Relaxed structures: Hf3TiO8

In Hf3TiO8, every Ti atom was replaced by Zr or Sn. Each began in the structure of Hf3TiO8, and the atoms and the lattice relaxed within its symmetry.

Hf3ZrO8 (I-42m), held on the lattice of Hf3TiO8, relaxed in PBEsol (VASP):
{"group": "I-42m", "cell": {"a": 4.984, "c": 10.296}, "sites": [["Hf", "2b", 0, 0, 0.5], ["Hf", "4d", 0, 0.5, 0.25], ["O", "8i", 0.2483, 0.2483, 0.3971], ["O", "8i", 0.2497, 0.2497, 0.6481], ["Zr", "2a", 0, 0, 0]]}
